Orthorhombic IrRuRh3NiAl6 from first principles

IrRuRh3NiAl6 was derived from Ru2Rh3CoAl6 (Pmmm; itself made from RuAl by substitution) by replacing Co by Ni, then replacing 50% of the Ru by Ir in an ordered pattern.

PBE: plane-wave DFT, gave the structure
SevenNet-l3i5: machine-learned potential, relaxed for itself
r2SCAN: meta-GGA DFT, relaxed for itself

Computing times, on virtual CPUs of a shared Intel Xeon (Granite Rapids) server
Method | k-points | One run
PBE | 6×6×6 | 92 s on 4 CPUs
r2SCAN | 6×6×6 | 96 s on 6 CPUs
SevenNet-l3i5 | n/a | 1.9 s on 1 CPU
One run is the wall time to compute the 24-atom cell from scratch, at fixed geometry with those k-points, plus any analysis of its bands, orbitals and charges, which differs between methods.

The density of states is a broadened average over interpolated bands, and can be 20% or more from the value at the Fermi level itself. The properties listed below are for a state with no moment on Ni.

Formation energy (eV/atom): PBE gives −0.931, SevenNet-l3i5 gives −0.971, r2SCAN gives −1.013
Volume per atom (Å³): PBE gives 13.34, SevenNet-l3i5 gives 13.37, r2SCAN gives 13.02
Bulk modulus (GPa): SevenNet-l3i5 gives 196
Density of states within 0.4 eV of E_F (states/eV per atom): PBE gives 0.29, r2SCAN gives 0.27

It has no band gap in PBE.

At 0 K, SevenNet-l3i5 finds no imaginary vibration at the zone centre. Its PBE energy of mixing from Ru2Rh3NiAl6 and Ir2Rh3NiAl6 in the Pmmm structure is −14 meV/atom.

data_IrRuRh3NiAl6
_symmetry_space_group_name_H-M 'Fmmm'
_symmetry_Int_Tables_number 69
_cell_length_a 6.042
_cell_length_b 8.406
_cell_length_c 25.214
_cell_angle_alpha 90
_cell_angle_beta 90
_cell_angle_gamma 90
loop_
_atom_site_label
_atom_site_fract_x
_atom_site_fract_y
_atom_site_fract_z
Al1 0.25 0.25 0
Al2 0.2533 0 0.0818
Al3 0.25 0.25 0.1661
Al4 0.25 0 0.25
Ni1 0 0 0.5
Ni2 0 0 0
Ir1 0 0 0.1655
Ru1 0 0 0.3347
Rh1 0 0.2479 0.0804
Rh2 0 0.25 0.25